Relaxed structures: Mo3WS8

Biaxial strain was applied to Mo3WS8 in the (010) plane. Positive strain is tensile. Indices refer to the conventional cell of the ordered crystal (Imm2). On the hexagonal axes of the simpler crystal in which Mo and W aren't told apart, (010) is of the type {0001}. The atoms and the rest of the lattice relaxed, so that the only stress is the imposed one.

Mo3WS8 (Imm2), relaxed in LDA (SIESTA):
{"group": "Imm2", "cell": {"a": 3.13, "b": 23.892, "c": 5.421}, "sites": [["Mo", "2b", 0, 0.5, 0.6674], ["Mo", "4d", 0, 0.25, 0.3336], ["S", "4d", 0, 0.0656, 0.3333], ["S", "4d", 0, 0.1846, 0.6669], ["S", "4d", 0, 0.3154, 0.6669], ["S", "4d", 0, 0.4345, 0.3329], ["W", "2a", 0, 0, 0.6654]]}

Mo3WS8 (Imm2), +0.5% biaxial strain in the (010) plane, relaxed in PBE+D3(BJ) (VASP):
{"group": "Imm2", "cell": {"a": 3.166, "b": 24.125, "c": 5.483}, "sites": [["Mo", "2b", 0, 0.5, 0.3324], ["Mo", "4d", 0, 0.25, 0.6667], ["S", "4d", 0, 0.0649, 0.6666], ["S", "4d", 0, 0.1854, 0.3334], ["S", "4d", 0, 0.3146, 0.3333], ["S", "4d", 0, 0.4352, 0.6667], ["W", "2a", 0, 0, 0.3343]]}

Mo3WS8 (Imm2), +0.5% biaxial strain in the (010) plane, relaxed in LDA (SIESTA):
{"group": "Imm2", "cell": {"a": 3.146, "b": 23.844, "c": 5.448}, "sites": [["Mo", "2b", 0, 0.5, 0.3324], ["Mo", "4d", 0, 0.25, 0.6666], ["S", "4d", 0, 0.0655, 0.6664], ["S", "4d", 0, 0.1847, 0.3333], ["S", "4d", 0, 0.3153, 0.3333], ["S", "4d", 0, 0.4346, 0.667], ["W", "2a", 0, 0, 0.3344]]}

Mo3WS8 (Imm2), +1% biaxial strain in the (010) plane, relaxed in PBE+D3(BJ) (VASP):
{"group": "Imm2", "cell": {"a": 3.181, "b": 24.086, "c": 5.51}, "sites": [["Mo", "2b", 0, 0.5, 0.6677], ["Mo", "4d", 0, 0.25, 0.3333], ["S", "4d", 0, 0.0648, 0.3335], ["S", "4d", 0, 0.1855, 0.6666], ["S", "4d", 0, 0.3145, 0.6667], ["S", "4d", 0, 0.4353, 0.3333], ["W", "2a", 0, 0, 0.6657]]}

Mo3WS8 (Imm2), +1% biaxial strain in the (010) plane, relaxed in LDA (SIESTA):
{"group": "Imm2", "cell": {"a": 3.161, "b": 23.8, "c": 5.475}, "sites": [["Mo", "2b", 0, 0.5, 0.3325], ["Mo", "4d", 0, 0.25, 0.6665], ["S", "4d", 0, 0.0654, 0.6665], ["S", "4d", 0, 0.1848, 0.3332], ["S", "4d", 0, 0.3152, 0.3331], ["S", "4d", 0, 0.4347, 0.6672], ["W", "2a", 0, 0, 0.3346]]}

Mo3WS8 (Imm2), +1.5% biaxial strain in the (010) plane, relaxed in LDA (SIESTA):
{"group": "Imm2", "cell": {"a": 3.177, "b": 23.757, "c": 5.502}, "sites": [["Mo", "2b", 0, 0.5, 0.6679], ["Mo", "4d", 0, 0.25, 0.3332], ["S", "4d", 0, 0.0653, 0.3339], ["S", "4d", 0, 0.1849, 0.6665], ["S", "4d", 0, 0.3151, 0.6666], ["S", "4d", 0, 0.4348, 0.3331], ["W", "2a", 0, 0, 0.6657]]}

Mo3WS8 (Imm2), +1.5% biaxial strain in the (010) plane, other dimensions held, relaxed in PBE+D3(BJ) (VASP):
{"group": "Imm2", "cell": {"a": 3.197, "b": 24.165, "c": 5.538}, "sites": [["Mo", "2b", 0, 0.5, 0.6677], ["Mo", "4d", 0, 0.25, 0.3333], ["S", "4d", 0, 0.0644, 0.3336], ["S", "4d", 0, 0.1859, 0.6666], ["S", "4d", 0, 0.3141, 0.6667], ["S", "4d", 0, 0.4357, 0.3332], ["W", "2a", 0, 0, 0.6656]]}

Mo3WS8 (Imm2), +1.5% biaxial strain in the (010) plane, other dimensions held, relaxed in LDA (SIESTA):
{"group": "Imm2", "cell": {"a": 3.177, "b": 23.894, "c": 5.502}, "sites": [["Mo", "2b", 0, 0.5, 0.6678], ["Mo", "4d", 0, 0.25, 0.3333], ["S", "4d", 0, 0.0649, 0.3339], ["S", "4d", 0, 0.1852, 0.6666], ["S", "4d", 0, 0.3148, 0.6666], ["S", "4d", 0, 0.4352, 0.333], ["W", "2a", 0, 0, 0.6656]]}
